Relaxed structures: NbSeS

The S and Se atoms of NbSeS were arranged in different patterns on the sites that they share. All patterns used one cell of 12 atoms with 8 of these sites, and the atoms and the lattice relaxed.

NbSeS (P-3m1), P-3m1 order with 25% unlike pairs, relaxed in r2SCAN+D3(BJ) (VASP):
{"group": "P-3m1", "cell": {"a": 3.426, "c": 12.156}, "sites": [["Nb", "2c", 0, 0, 0.2627], ["S", "2d", "1/3", "2/3", 0.6152], ["Se", "2d", "1/3", "2/3", 0.1243]]}

NbSeS (P-3m1), P-3m1 order with 25% unlike pairs, relaxed in rev-vdW-DF2 (VASP):
{"group": "P-3m1", "cell": {"a": 3.399, "c": 12.167}, "sites": [["Nb", "2c", 0, 0, 0.2367], ["S", "2d", "1/3", "2/3", 0.8878], ["Se", "2d", "1/3", "2/3", 0.378]]}

NbSeS (P-3m1), P-3m1 order with 38% unlike pairs, relaxed in r2SCAN+D3(BJ) (VASP):
{"group": "P-3m1", "cell": {"a": 3.425, "c": 24.282}, "sites": [["Nb", "2c", 0, 0, 0.1187], ["Nb", "2c", 0, 0, 0.3684], ["S", "2d", "1/3", "2/3", 0.6928], ["S", "2d", "1/3", "2/3", 0.9424], ["Se", "2d", "1/3", "2/3", 0.188], ["Se", "2d", "1/3", "2/3", 0.4377]]}

NbSeS (P-3m1), P-3m1 order with 38% unlike pairs, relaxed in rev-vdW-DF2 (VASP):
{"group": "P-3m1", "cell": {"a": 3.398, "c": 24.294}, "sites": [["Nb", "2c", 0, 0, 0.1184], ["Nb", "2c", 0, 0, 0.3679], ["S", "2d", "1/3", "2/3", 0.6945], ["S", "2d", "1/3", "2/3", 0.944], ["Se", "2d", "1/3", "2/3", 0.1892], ["Se", "2d", "1/3", "2/3", 0.4387]]}

NbSeS (P3m1), relaxed in r2SCAN+D3(BJ) (VASP):
{"group": "P3m1", "cell": {"a": 3.419, "c": 24.306}, "sites": [["Nb", "1a", 0, 0, 0.2475], ["Nb", "1a", 0, 0, 0.4958], ["Nb", "1a", 0, 0, 0.7589], ["Nb", "1a", 0, 0, 0.9978], ["S", "1b", "1/3", "2/3", 0.0597], ["S", "1b", "1/3", "2/3", 0.8201], ["S", "1c", "2/3", "1/3", 0.4345], ["S", "1c", "2/3", "1/3", 0.9359], ["Se", "1b", "1/3", "2/3", 0.3164], ["Se", "1b", "1/3", "2/3", 0.5652], ["Se", "1c", "2/3", "1/3", 0.1786], ["Se", "1c", "2/3", "1/3", 0.6896]]}

NbSeS (P3m1), relaxed in rev-vdW-DF2 (VASP):
{"group": "P3m1", "cell": {"a": 3.397, "c": 24.297}, "sites": [["Nb", "1a", 0, 0, 0.2473], ["Nb", "1a", 0, 0, 0.4954], ["Nb", "1a", 0, 0, 0.7595], ["Nb", "1a", 0, 0, 0.9979], ["S", "1b", "1/3", "2/3", 0.0609], ["S", "1b", "1/3", "2/3", 0.8219], ["S", "1c", "2/3", "1/3", 0.4329], ["S", "1c", "2/3", "1/3", 0.9348], ["Se", "1b", "1/3", "2/3", 0.3175], ["Se", "1b", "1/3", "2/3", 0.5662], ["Se", "1c", "2/3", "1/3", 0.177], ["Se", "1c", "2/3", "1/3", 0.6887]]}

NbSeS (P-3m1), P-3m1 order with 12% unlike pairs, relaxed in r2SCAN+D3(BJ) (VASP):
{"group": "P-3m1", "cell": {"a": 3.415, "c": 24.324}, "sites": [["Nb", "2c", 0, 0, 0.1201], ["Nb", "2c", 0, 0, 0.3701], ["S", "2d", "1/3", "2/3", 0.182], ["S", "2d", "1/3", "2/3", 0.9418], ["Se", "2d", "1/3", "2/3", 0.439], ["Se", "2d", "1/3", "2/3", 0.6989]]}

NbSeS (P-3m1), P-3m1 order with 12% unlike pairs, relaxed in rev-vdW-DF2 (VASP):
{"group": "P-3m1", "cell": {"a": 3.397, "c": 24.286}, "sites": [["Nb", "2c", 0, 0, 0.1199], ["Nb", "2c", 0, 0, 0.37], ["S", "2d", "1/3", "2/3", 0.183], ["S", "2d", "1/3", "2/3", 0.9431], ["Se", "2d", "1/3", "2/3", 0.4402], ["Se", "2d", "1/3", "2/3", 0.7004]]}
